Relaxed structures: WGeSi

In WGeSi, one Si atom in 9 was replaced by Al, Ni or As. All runs used one cell of 27 atoms, in which the atoms and the lattice relaxed.

Ni substituting for Si in WGeSi (I4mm), 1 in 9, relaxed in PBEsol (GPAW):
{"group": "I4mm", "cell": {"a": 9.728, "c": 8.067}, "sites": [["Ge", "2a", 0, 0, 0.3523], ["Ge", "8c", 0.1581, 0.1581, 0.8289], ["Ge", "8d", 0, 0.3341, 0.3333], ["Ni", "2a", 0, 0, 0.6696], ["Si", "8c", 0.1672, 0.1672, 0.1645], ["Si", "8d", 0, 0.33, 0.6608], ["W", "2a", 0, 0, 0.0162], ["W", "8c", 0.1708, 0.1708, 0.4998], ["W", "8d", 0, 0.3337, 0.0032]]}
